Cubic HfZr2Ga from first principles

The starting structure is that of Zr2TiAl (Fm-3m), with Al replaced by Ga and Ti replaced by Hf.

The geometry is from PBE (VASP, 450 eV cutoff) under symmetry constraints. Values from the machine-learned potential PET-OMat-S follow a separate relaxation.

Computing times, on virtual CPUs of a shared server
Method | k-points | One run
PBE (VASP) | 9×9×9 | 48 s on 1 CPU
r2SCAN+rVV10 (VASP) | 9×9×9 | 5.3 min on 1 CPU
PET-OMat-S | n/a | under 1 s on 1 CPU
One run is the wall time to compute the 4-atom cell from scratch, at fixed geometry with those k-points, plus any analysis of its bands, orbitals and charges, which differs between methods.

A machine-learned potential finds that this structure, once disturbed, distorts and gains at least 170 meV per atom. The density of states is a broadened average over interpolated bands, and can be 20% or more from the value at the Fermi level itself. The Fermi velocity is from interpolated bands, which at times puts it 10 to 20% too low.

The crystal is cubic, Fm-3m (No. 225), with a = 6.901 Å. Its sites are Ga 4a (0, 0, 0); Zr 8c (1/4, 1/4, 1/4); Hf 4b (0, 0, 1/2).

At 0 K, PBE finds no imaginary vibration at the zone centre, though PET-OMat-S finds almost no stiffness against one strain.

Property | PBE | PET-OMat-S
Formation energy (eV/atom) | −0.106 | −0.093
Volume per atom (Å³) | 20.54 | 20.56
Density of states at E_F (states/eV per atom) | 1.31 | n/a
Highest phonon at Γ (cm⁻¹) | 167 | 165
Mean Fermi velocity (10⁵ m/s) | 2.6 | n/a

It has no band gap in PBE, and the states at the Fermi level are mainly Zr d and Hf d.